Relaxed structures: LaAu3In4

One point defect at a time was put into LaAu3In4: In vacancy; In interstitial. The perfect cell has 32 atoms. Its lattice was held, and the atoms relaxed.

LaAu3In4 (P4/mmm), relaxed in r2SCAN:
{"group": "P4/mmm", "cell": {"a": 4.542, "c": 9.244}, "sites": [["Au", "1b", 0, 0, 0.5], ["Au", "2h", 0.5, 0.5, 0.1446], ["In", "4i", 0, 0.5, 0.3201], ["La", "1a", 0, 0, 0]]}

LaAu3In4 (P4/mmm), relaxed in PBEsol:
{"group": "P4/mmm", "cell": {"a": 4.502, "c": 9.2}, "sites": [["Au", "1b", 0, 0, 0.5], ["Au", "2h", 0.5, 0.5, 0.1435], ["In", "4i", 0, 0.5, 0.3195], ["La", "1a", 0, 0, 0]]}

A neutral In vacancy in LaAu3In4 (P4/mmm), 32-atom cell, relaxed in r2SCAN:
{"group": "Imm2", "cell": {"a": 9.085, "b": 9.085, "c": 18.487}, "sites": [["Au", "4c", 0.2461, 0, 0.0013], ["Au", "4c", 0.2478, 0, 0.4983], ["Au", "4d", 0, 0.2489, 0.3202], ["Au", "4d", 0, 0.2513, 0.8244], ["Au", "4d", 0, 0.2546, 0.6791], ["Au", "4d", 0, 0.2574, 0.1759], ["In", "2a", 0, 0, 0.0955], ["In", "2a", 0, 0, 0.4099], ["In", "2a", 0, 0, 0.5919], ["In", "2a", 0, 0, 0.9093], ["In", "2b", 0, 0.5, 0.0856], ["In", "2b", 0, 0.5, 0.5856], ["In", "2b", 0, 0.5, 0.9111], ["In", "8e", 0.24, 0.2596, 0.4103], ["In", "8e", 0.2472, 0.2502, 0.5894], ["La", "4c", 0.2436, 0.5, 0.7532], ["La", "4c", 0.2492, 0.5, 0.249]]}

A neutral In vacancy in LaAu3In4 (P4/mmm), 32-atom cell, relaxed in PBEsol:
{"group": "Imm2", "cell": {"a": 9.004, "b": 9.004, "c": 18.401}, "sites": [["Au", "4c", 0.2467, 0.5, 0.0016], ["Au", "4c", 0.2472, 0.5, 0.4978], ["Au", "4d", 0, 0.2422, 0.1764], ["Au", "4d", 0, 0.2464, 0.6798], ["Au", "4d", 0, 0.2483, 0.3198], ["Au", "4d", 0, 0.249, 0.824], ["In", "2a", 0, 0, 0.0853], ["In", "2a", 0, 0, 0.5868], ["In", "2a", 0, 0, 0.9107], ["In", "2b", 0, 0.5, 0.0958], ["In", "2b", 0, 0.5, 0.4083], ["In", "2b", 0, 0.5, 0.5918], ["In", "2b", 0, 0.5, 0.9095], ["In", "8e", 0.2399, 0.2398, 0.4099], ["In", "8e", 0.2473, 0.2503, 0.5898], ["La", "4c", 0.2444, 0, 0.7534], ["La", "4c", 0.2495, 0, 0.2487]]}

A neutral In interstitial in LaAu3In4 (P4/mmm), 32-atom cell, relaxed in r2SCAN:
33
Lattice="0 9.0847 0 -9.0847 0 0 4.5424 4.5424 9.2436" pbc="T T T"
La -8.609 4.265 0.038
La -5.018 4.265 0.038
Au -6.814 1.952 1.308
Au -2.271 2.104 1.268
Au -6.814 6.627 1.313
Au -2.271 6.931 1.252
In -2.271 4.471 2.732
In -4.532 2.082 2.886
In -0.01 2.082 2.886
In -6.814 4.322 2.914
In -4.525 6.692 2.875
In -0.017 6.692 2.875
In -6.814 8.857 2.946
In -2.271 9.015 2.959
Au -4.45 4.383 4.445
Au -0.093 4.383 4.445
Au -4.522 8.94 4.588
Au -0.02 8.94 4.588
In 2.271 4.483 5.911
In -4.466 6.631 6.143
In -0.076 6.631 6.143
In 2.271 9.143 6.111
In -2.271 4.329 6.196
In -2.271 8.898 6.245
In -4.507 11.246 6.213
In -0.036 11.246 6.213
Au -2.271 6.539 7.85
Au 2.271 11.679 7.754
In 2.271 6.608 7.874
Au -2.271 11.169 7.866
Au 2.271 9.221 8.903
La -4.44 13.417 9.207
La -0.103 13.417 9.207

A neutral In interstitial in LaAu3In4 (P4/mmm), 32-atom cell, relaxed in PBEsol:
33
Lattice="0 9.0042 0 -9.0042 0 0 4.5021 4.5021 9.2005" pbc="T T T"
La -8.528 4.239 0.052
La -4.978 4.239 0.052
Au -2.251 2.096 1.248
Au -2.251 6.858 1.224
Au -6.753 1.939 1.294
Au -6.753 6.585 1.304
In -2.251 4.436 2.709
In -4.491 2.065 2.866
In -0.011 2.065 2.866
In -6.753 4.291 2.893
In -4.48 6.636 2.855
In -0.022 6.636 2.855
In -6.753 8.787 2.94
In -2.251 8.933 2.925
Au -4.404 4.345 4.421
Au -0.098 4.345 4.421
Au -4.473 8.863 4.566
Au -0.029 8.863 4.566
In 2.251 4.426 5.871
In -4.427 6.573 6.12
In -0.076 6.573 6.12
In 2.251 9.046 6.082
In -2.251 4.295 6.174
In -2.251 8.826 6.234
In -4.468 11.146 6.193
In -0.034 11.146 6.193
Au 2.251 11.568 7.728
Au -2.251 6.487 7.827
In 2.251 6.509 7.834
Au -2.251 11.082 7.846
Au 2.251 9.108 8.847
La -4.395 13.3 9.171
La -0.107 13.3 9.171
